Trigonal Nb2CO from first principles

Nb2CO was derived from Nb2CN (P3m1; itself made from NbN by substitution) by replacing N by O.

Method
We optimised the atoms and lattice with plane-wave PBE in VASP, keeping the symmetry.

Computing times, on virtual CPUs of a shared server
Method | k-points | One run
PBE (VASP) | 14×14×7 | 73 s on 1 CPU
r2SCAN (VASP) | 14×14×7 | 3.7 min on 1 CPU
One run is the wall time to compute the 4-atom cell from scratch, at fixed geometry with those k-points, plus any analysis of its bands, orbitals and charges, which differs between methods.

The formation energy's elemental references include diamond-cubic C. The plasma energy is the unscreened one, from the bands' slopes on the Fermi surface, which was sampled on a fine grid of its own, and not on the k-mesh. It is not the plasmon's energy, which is shifted by transitions between bands. Among metals that have been measured, Drude fits to optical data mostly come within 10% of such values for simple and noble metals. They are up to about 40% lower for transition metals and their compounds, and lower still for strongly correlated ones. The mean over directions is a root mean square. The product ρλ of resistivity and mean free path follows from the Fermi surface alone, which was sampled on a fine grid of its own, and not on the k-mesh. It assumes one mean free path λ for all electrons, and gives neither ρ nor λ by itself. The smaller it is, the less resistivity a thin film's or wire's surfaces add. As a guide to real films it is rough: among metals that have been measured, fits to resistivity against thickness match it for some, and are larger for most, at times tenfold. The mean over directions is a harmonic one, and can be far from the value in any one direction: here the values in the basal plane and along c differ by a factor of up to 1.6.

Structure
The crystal is trigonal (P3m1). Its primitive cell in fractional coordinates:
a, b, c = 3.243, 3.243, 6.061 Å; α, β, γ = 90°, 90°, 120°
C 0.3333 0.6667 0.3768
O 0.6667 0.3333 0.8432
Nb 0.3333 0.6667 0.0451
Nb 0.6667 0.3333 0.5049

Properties
Method | Formation energy (eV/atom) | Volume per atom (Å³) | Drude plasma energy (mean over directions), in eV | Resistivity times mean free path, ρλ (mean over directions), in 10⁻¹⁶ Ω m²
PBE | −0.854 | 13.80 | 2.04 | 33.5

It has no band gap in PBE, and the states at the Fermi level are mainly Nb d. The machine-learned potential SevenNet-l3i5 has no result, as it relaxes the parent to another structure.

Stability
At 0 K, PBE finds no imaginary vibration at the zone centre.